Relaxed structures: Li2ThGeSe4

In Li2ThGeSe4, a fraction x of the Se atoms was replaced by S. Every composition used one cell of 8 atoms with 4 of these sites, and the atoms and the lattice relaxed.

Li2ThGeSe4 (P2/m), relaxed in HSE06 (our DFT code):
{"group": "P2/m", "cell": {"a": 6.789, "b": 4.142, "c": 7.081, "beta": 109.49}, "sites": [["Ge", "1g", 0.5, 0, 0.5], ["Li", "1a", 0, 0, 0], ["Li", "1f", 0, 0.5, 0.5], ["Se", "2m", 0.2448, 0, 0.7449], ["Se", "2n", 0.251, 0.5, 0.2556], ["Th", "1e", 0.5, 0.5, 0]]}

Li2ThGeSe4 (P2/m), relaxed in LDA (VASP):
{"group": "P2/m", "cell": {"a": 6.589, "b": 4.08, "c": 7.008, "beta": 110.1}, "sites": [["Ge", "1g", 0.5, 0, 0.5], ["Li", "1a", 0, 0, 0], ["Li", "1f", 0, 0.5, 0.5], ["Se", "2m", 0.2395, 0, 0.7396], ["Se", "2n", 0.2464, 0.5, 0.2552], ["Th", "1e", 0.5, 0.5, 0]]}

Li2ThGeSe3S (Pm), relaxed in PBEsol (our DFT code):
{"group": "Pm", "cell": {"a": 6.61, "b": 4.065, "c": 6.993, "beta": 110.08}, "sites": [["Ge", "1a", 0.4987, 0, 0.494], ["Li", "1a", 0.0002, 0, 0.9846], ["Li", "1b", 0.0045, 0.5, 0.5082], ["S", "1a", 0.2532, 0, 0.7539], ["Se", "1a", 0.7545, 0, 0.2623], ["Se", "1b", 0.2429, 0.5, 0.2563], ["Se", "1b", 0.7558, 0.5, 0.7473], ["Th", "1b", 0.4902, 0.5, 0.9934]]}

Li2ThGeSe3S (Pm), relaxed in r2SCAN (our DFT code):
{"group": "Pm", "cell": {"a": 6.772, "b": 4.114, "c": 7.071, "beta": 109.64}, "sites": [["Ge", "1a", 0.4991, 0, 0.4835], ["Li", "1a", 0.9939, 0, 0.9652], ["Li", "1b", 0.0033, 0.5, 0.5134], ["S", "1a", 0.2526, 0, 0.7655], ["Se", "1a", 0.7508, 0, 0.2635], ["Se", "1b", 0.2509, 0.5, 0.2618], ["Se", "1b", 0.7581, 0.5, 0.754], ["Th", "1b", 0.4913, 0.5, 0.993]]}

Li2ThGeSe2S2 (P2/m), unstable to distortion according to a learned potential, relaxed in PBEsol (our DFT code):
{"group": "P2/m", "cell": {"a": 6.521, "b": 4.051, "c": 6.908, "beta": 109.39}, "sites": [["Ge", "1g", 0.5, 0, 0.5], ["Li", "1a", 0, 0, 0], ["Li", "1f", 0, 0.5, 0.5], ["S", "2n", 0.2634, 0.5, 0.2569], ["Se", "2m", 0.2305, 0, 0.7394], ["Th", "1e", 0.5, 0.5, 0]]}

Li2ThGeSe2S2 (P2/m), unstable to distortion according to a learned potential, relaxed in r2SCAN (our DFT code):
{"group": "P2/m", "cell": {"a": 6.664, "b": 4.102, "c": 6.953, "beta": 109.0}, "sites": [["Ge", "1g", 0.5, 0, 0.5], ["Li", "1a", 0, 0, 0], ["Li", "1f", 0, 0.5, 0.5], ["S", "2n", 0.2649, 0.5, 0.2564], ["Se", "2m", 0.2331, 0, 0.7427], ["Th", "1e", 0.5, 0.5, 0]]}

Li2ThGeSe2S2 (P2/m), unstable to distortion according to a learned potential, relaxed in LDA (VASP):
{"group": "P2/m", "cell": {"a": 6.436, "b": 4.025, "c": 6.869, "beta": 109.49}, "sites": [["Ge", "1g", 0.5, 0, 0.5], ["Li", "1a", 0, 0, 0], ["Li", "1f", 0, 0.5, 0.5], ["S", "2n", 0.2606, 0.5, 0.2573], ["Se", "2m", 0.2277, 0, 0.7379], ["Th", "1e", 0.5, 0.5, 0]]}

Li2ThGeSeS3 (Pm), relaxed in PBEsol (our DFT code):
{"group": "Pm", "cell": {"a": 6.428, "b": 4.015, "c": 6.854, "beta": 109.06}, "sites": [["Ge", "1a", 0.4953, 0, 0.4891], ["Li", "1a", 0.9735, 0, 0.9596], ["Li", "1b", 0.0061, 0.5, 0.5158], ["S", "1a", 0.245, 0, 0.7546], ["S", "1b", 0.2653, 0.5, 0.2683], ["S", "1b", 0.7502, 0.5, 0.752], ["Se", "1a", 0.771, 0, 0.2641], ["Th", "1b", 0.4936, 0.5, 0.9964]]}

Li2ThGeSeS3 (Pm), relaxed in r2SCAN (our DFT code):
{"group": "Pm", "cell": {"a": 6.562, "b": 4.083, "c": 6.934, "beta": 106.98}, "sites": [["Ge", "1a", 0.494, 0, 0.4784], ["Li", "1a", 0.9499, 0, 0.9269], ["Li", "1b", 0.0062, 0.5, 0.5211], ["S", "1a", 0.2501, 0, 0.7728], ["S", "1b", 0.2796, 0.5, 0.2855], ["S", "1b", 0.7582, 0.5, 0.7595], ["Se", "1a", 0.7663, 0, 0.2586], ["Th", "1b", 0.4957, 0.5, 0.9972]]}

Li2ThGeS4 (P2/m), unstable to distortion according to a learned potential, relaxed in PBEsol (our DFT code):
{"group": "P2/m", "cell": {"a": 6.364, "b": 3.966, "c": 6.789, "beta": 110.06}, "sites": [["Ge", "1g", 0.5, 0, 0.5], ["Li", "1a", 0, 0, 0], ["Li", "1f", 0, 0.5, 0.5], ["S", "2m", 0.2448, 0, 0.744], ["S", "2n", 0.2505, 0.5, 0.2545], ["Th", "1e", 0.5, 0.5, 0]]}

Li2ThGeS4 (P2/m), unstable to distortion according to a learned potential, relaxed in r2SCAN (our DFT code):
{"group": "P2/m", "cell": {"a": 6.503, "b": 4.013, "c": 6.829, "beta": 109.59}, "sites": [["Ge", "1g", 0.5, 0, 0.5], ["Li", "1a", 0, 0, 0], ["Li", "1f", 0, 0.5, 0.5], ["S", "2m", 0.2467, 0, 0.7477], ["S", "2n", 0.252, 0.5, 0.2545], ["Th", "1e", 0.5, 0.5, 0]]}
